Relaxed structures: CoNi

In CoNi, a fraction x of the Ni atoms was replaced by Pd. Every composition used one cell of 8 atoms with 4 of these sites, and the atoms and the lattice relaxed.

CoNi (P-6m2), spin-polarized, relaxed in TPSS (VASP):
{"group": "P-6m2", "cell": {"a": 2.46, "c": 4.015}, "sites": [["Co", "1d", "1/3", "2/3", 0.5], ["Ni", "1a", 0, 0, 0]]}

Co2NiPd (Pmm2), spin-polarized, relaxed in PBEsol (VASP) (doubtful):
{"group": "Pmm2", "cell": {"a": 2.571, "b": 4.109, "c": 4.383}, "sites": [["Co", "1b", 0, 0.5, 0.6522], ["Co", "1d", 0.5, 0.5, 0.181], ["Ni", "1c", 0.5, 0, 0.5003], ["Pd", "1a", 0, 0, 0.9998]]}

Co2NiPd (Pmm2), spin-polarized, relaxed in TPSS (VASP):
{"group": "Pmm2", "cell": {"a": 2.587, "b": 4.144, "c": 4.401}, "sites": [["Co", "1b", 0, 0.5, 0.6525], ["Co", "1d", 0.5, 0.5, 0.18], ["Ni", "1c", 0.5, 0, 0.5006], ["Pd", "1a", 0, 0, 0.0002]]}

CoPd (P-6m2), spin-polarized, relaxed in TPSS (VASP):
{"group": "P-6m2", "cell": {"a": 2.666, "c": 4.233}, "sites": [["Co", "1d", "1/3", "2/3", 0.5], ["Pd", "1a", 0, 0, 0]]}
